Relaxed structures: As2S3

In As2S3, one As atom in 12 (6-fold site) was replaced by Si, Ge or Sn. All runs used one cell of 30 atoms, in which the atoms and the lattice relaxed.

Si substituting for As (6-fold site) in As2S3 (C2/m), 1 in 12, relaxed in PBE+D3(BJ) (GPAW):
30
Lattice="-6.3988 -5.3742 0.1314 -6.3988 5.3742 0.1314 0.7282 0 -8.8575" pbc="T T T"
S -7.361 -3.751 -8.52
S -7.361 3.751 -8.52
S -7.312 0 -8.395
As -3.164 -1.768 -7.604
As -3.164 1.768 -7.604
As -9.545 0 -7.448
S -5.467 -1.802 -6.197
S -5.467 1.802 -6.197
S -11.83 0 -5.925
S -2.46 0 -5.755
S -8.814 -1.851 -5.569
S -8.814 1.851 -5.569
As -4.604 0 -4.9
As -4.553 -3.552 -4.803
As -4.553 3.552 -4.803
As -7.563 -3.599 -3.766
As -7.607 0 -3.829
As -7.563 3.599 -3.766
S -3.215 -1.648 -2.776
S -9.676 0 -2.782
S -3.215 1.648 -2.776
S -6.651 -1.797 -2.481
S -6.651 1.797 -2.481
S -0.394 0 -2.39
Si -2.448 0 -1.248
As -8.825 -1.804 -1.063
As -8.825 1.804 -1.063
S -4.57 0 -0.343
S -4.684 -3.599 -0.173
S -4.684 3.599 -0.173

Ge substituting for As (6-fold site) in As2S3 (C2/m), 1 in 12, spin-polarized, relaxed in PBE+D3(BJ) (GPAW):
30
Lattice="-6.412 -5.357 0.1319 -6.412 5.357 0.1319 0.7295 0 -8.9061" pbc="T T T"
S -7.369 -3.581 -8.457
S -7.369 3.581 -8.457
S -7.367 0 -8.418
As -3.211 -1.769 -7.624
As -3.211 1.769 -7.624
As -9.627 0 -7.47
S -5.459 -1.785 -6.179
S -5.459 1.785 -6.179
S -11.865 0 -6.022
S -2.428 0 -5.81
S -8.833 -1.79 -5.657
S -8.833 1.79 -5.657
As -4.532 0 -4.856
As -4.521 -3.564 -4.833
As -4.521 3.564 -4.833
As -7.57 -3.567 -3.799
As -7.591 0 -3.819
As -7.57 3.567 -3.799
S -3.242 -1.755 -2.944
S -3.242 1.755 -2.944
S -9.679 0 -2.835
S -6.644 -1.784 -2.472
S -0.278 0 -2.546
S -6.644 1.784 -2.472
Ge -2.453 0 -1.208
As -8.865 -1.789 -1.037
As -8.865 1.789 -1.037
S -4.72 -3.574 -0.212
S -4.727 0 -0.223
S -4.72 3.574 -0.212

Sn substituting for As (6-fold site) in As2S3 (C2/m), 1 in 12, spin-polarized, relaxed in PBE+D3(BJ) (GPAW):
30
Lattice="-6.4104 -5.3972 0.1497 -6.4104 5.3972 0.1497 0.7525 0 -8.9851" pbc="T T T"
S -7.344 0 -8.513
S -7.327 -3.47 -8.426
S -7.327 3.47 -8.426
As -3.226 -1.804 -7.633
As -3.226 1.804 -7.633
As -9.675 0 -7.489
S -5.417 -1.79 -6.196
S -5.417 1.79 -6.196
S -11.818 0 -6.092
S -2.391 0 -5.875
S -8.819 -1.79 -5.693
S -8.819 1.79 -5.693
As -4.49 -3.595 -4.857
As -4.474 0 -4.863
As -4.49 3.595 -4.857
As -7.558 -3.555 -3.871
As -7.558 3.555 -3.871
As -7.572 0 -3.811
S -3.244 -1.804 -3.049
S -3.244 1.804 -3.049
S -9.674 0 -2.865
S -0.193 0 -2.723
S -6.644 -1.797 -2.486
S -6.644 1.797 -2.486
Sn -2.399 0 -1.194
As -8.874 -1.765 -0.981
As -8.874 1.765 -0.981
S -4.747 -3.613 -0.175
S -4.747 3.613 -0.175
S -4.793 0 -0.124
